Relaxed structures: W5S6Se4

One point defect at a time was put into W5S6Se4: Se-on-S antisite (site 4 of 6); S vacancy (site 5 of 6); Se interstitial. The perfect cell has 30 atoms. Its lattice was held, and the atoms relaxed.

W5S6Se4 (Cm), relaxed in PBE+D3(BJ) (VASP):
{"group": "Cm", "cell": {"a": 15.54, "b": 3.208, "c": 11.077, "beta": 93.1}, "sites": [["S", "2a", 0.1156, 0.5, 0.0189], ["S", "2a", 0.1519, 0.5, 0.4474], ["S", "2a", 0.2492, 0, 0.2458], ["S", "2a", 0.3505, 0.5, 0.0495], ["S", "2a", 0.4161, 0, 0.4166], ["S", "2a", 0.4478, 0, 0.8505], ["Se", "2a", 0.0253, 0, 0.2278], ["Se", "2a", 0.0419, 0, 0.6387], ["Se", "2a", 0.2224, 0, 0.827], ["Se", "2a", 0.3261, 0.5, 0.6248], ["W", "2a", 0.097, 0.5, 0.8019], ["W", "2a", 0.2007, 0, 0.5979], ["W", "2a", 0.3004, 0.5, 0.3966], ["W", "2a", 0.3992, 0, 0.2002], ["W", "2a", 0.4996, 0.5, 0]]}

A neutral Se-on-S antisite (site 4 of 6) in W5S6Se4 (Cm), 30-atom cell, relaxed in PBE+D3(BJ) (VASP):
30
Lattice="0 -6.4167 0 7.7675 -1.6042 -0.2053 -0.307 3.2083 11.0723" pbc="T T T"
S 0.76 -1.604 1.627
Se 0.892 -4.813 1.714
Se 4.261 -4.811 1.8
Se 4.253 -1.606 1.802
W 6.188 -6.419 2.046
W 6.198 -3.206 2.027
Se 6.995 -4.806 3.82
Se 6.999 -1.61 3.821
Se 2.582 -3.202 4.088
Se 2.584 -0.006 4.088
W 4.517 -4.811 4.33
W 4.524 -1.606 4.331
S 5.233 -3.21 5.978
S 5.234 0.001 5.976
S 1.121 -4.813 6.414
S 1.121 -1.604 6.421
W 2.912 -3.208 6.599
W 2.913 0 6.599
S 3.66 -1.604 8.247
S 3.66 1.604 8.245
Se 7.128 -4.812 8.343
Se 7.128 -1.605 8.343
W 1.314 -1.604 8.806
W 1.313 1.604 8.799
S 2.03 -3.215 10.445
S 2.029 0.006 10.445
S 5.687 -3.209 10.721
S 5.659 0.001 10.702
W -0.302 0.016 11.057
W -0.301 3.192 11.057

A neutral S vacancy (site 5 of 6) in W5S6Se4 (Cm), 30-atom cell, relaxed in PBE+D3(BJ) (VASP):
29
Lattice="0 -6.4167 0 7.7675 -1.6042 -0.2053 -0.307 3.2083 11.0723" pbc="T T T"
W 0.022 -3.206 0.018
W 0.027 -0.003 0.015
S 0.759 -4.812 1.66
S 0.77 -1.605 1.664
Se 4.253 -4.804 1.828
Se 4.253 -1.612 1.827
W 6.186 -6.417 2.065
W 6.204 -3.208 2.068
Se 6.954 -4.844 3.885
Se 6.949 -1.573 3.887
Se 2.591 -3.209 4.047
Se 2.515 0.001 4.033
W 4.467 -4.877 4.341
W 4.465 -1.539 4.341
S 5.209 -3.208 5.946
S 1.127 -1.582 6.414
S 1.129 1.582 6.42
W 2.934 0 6.503
W 2.919 -3.209 6.562
S 3.702 -1.577 8.162
S 3.707 1.577 8.161
Se 7.168 -4.819 8.362
Se 7.164 -1.598 8.365
W 1.349 -1.599 8.806
W 1.358 1.599 8.81
S 2.061 -3.206 10.456
S 2.054 -0.003 10.465
S 5.689 -3.21 10.727
S 5.687 0.002 10.734

A neutral Se interstitial in W5S6Se4 (Cm), 30-atom cell, relaxed in PBE+D3(BJ) (VASP):
31
Lattice="0 -6.4167 0 7.7675 -1.6042 -0.2053 -0.307 3.2083 11.0723" pbc="T T T"
S 6.303 -3.217 -0.127
W 0.195 -6.347 0.064
W 0.142 -3.258 0.06
S 0.895 -4.792 1.729
Se 4.355 -4.787 1.733
S 0.884 -1.595 1.703
Se 4.351 -1.589 1.737
W 6.28 -6.4 2.065
W 6.277 -3.183 2.171
Se 6.975 -4.815 3.92
Se 2.527 -3.168 3.881
Se 6.987 -1.552 3.92
Se 2.517 0.027 3.897
W 4.449 -4.788 4.257
W 4.463 -1.561 4.258
S 5.068 -3.173 5.923
S 5.063 0.04 5.944
S 0.894 -4.77 6.327
S 0.876 -1.562 6.341
W 2.691 -3.121 6.374
W 2.692 0.001 6.395
S 3.344 -4.734 7.9
S 3.531 -1.577 8.011
Se 7.063 -4.727 8.433
Se 7.027 -1.59 8.424
W 1.272 -1.558 8.73
W 1.166 1.649 8.747
Se 4.606 0.69 9.478
S 2.132 -3.184 10.318
S 2.048 0.042 10.344
S 5.804 -3.216 10.764
